Computed properties of CaPtSe6 (P-1)

CaPtSe6 was derived from BaPtS6 (P-1) by replacing S by Se, then replacing Ba by Ca.

Method
Structure relaxed by PBEsol in our DFT code. Also run on that structure: the hybrid HSE06 (VASP) and TASK (GPAW). Relaxed separately: r2SCAN (our DFT code).

Computing times, on virtual CPUs of a shared AMD EPYC server
Method | k-points | One run
PBEsol (our DFT code) | 4×4×3 | 35 s on 1 CPU
r2SCAN (our DFT code) | 4×4×3 | 37 s on 1 CPU
TASK (GPAW) | 4×4×3 | not given
TASK (VASP) | 4×4×3 | not given
HSEsol (VASP) | 2×2×2 | not given
HSE06 (VASP) | 2×2×2 | not given
One run is the wall time to compute the 8-atom cell from scratch, at fixed geometry with those k-points, plus any analysis of its bands, orbitals and charges, which differs between methods.

The cell's proportions changed by 25% as it relaxed. A machine-learned potential finds that this structure, once disturbed, distorts and gains at least 32 meV per atom. Spin-orbit coupling is left out of the properties listed below, though the crystal holds Pt. TASK is a meta-GGA for band gaps, whose exchange depends strongly on the kinetic energy density, with LDA correlation.

Structure
The crystal is triclinic (P-1). Its primitive cell in fractional coordinates:
a, b, c = 5.652, 5.307, 7.38 Å; α, β, γ = 98.11°, 92.28°, 96.39°
Se 0.1264 0.5532 0.1483
Se 0.8736 0.4468 0.8517
Se 0.3051 0.5549 0.536
Se 0.6949 0.4451 0.464
Se 0.4448 0.8365 0.8092
Se 0.5552 0.1635 0.1908
Ca 0 0 0
Pt 0.5 0.5 0

Ca has 8 Se at 2.89 to 3.36 Å; Pt has 4 Se at 2.44 to 2.46 Å.

Properties
Band gap (eV): PBEsol gives 0.17, HSE06 gives 0.92, r2SCAN gives 0.82, TASK gives 0.57
Formation energy (eV/atom): PBEsol gives −0.455, r2SCAN gives −0.549
Volume per atom (Å³): PBEsol gives 27.18, r2SCAN gives 29.93
Bulk modulus (GPa): r2SCAN gives 15
Harmonic-mean electron mass (m_e): TASK gives 0.216
Shear modulus (GPa): r2SCAN gives 9

PBEsol in the program VASP has no result, as it relaxes the crystal to another structure. The machine-learned potential SevenNet-0 has no result, as it relaxes the parent to another structure.

Stability
At 0 K, PBEsol finds almost no stiffness against one strain.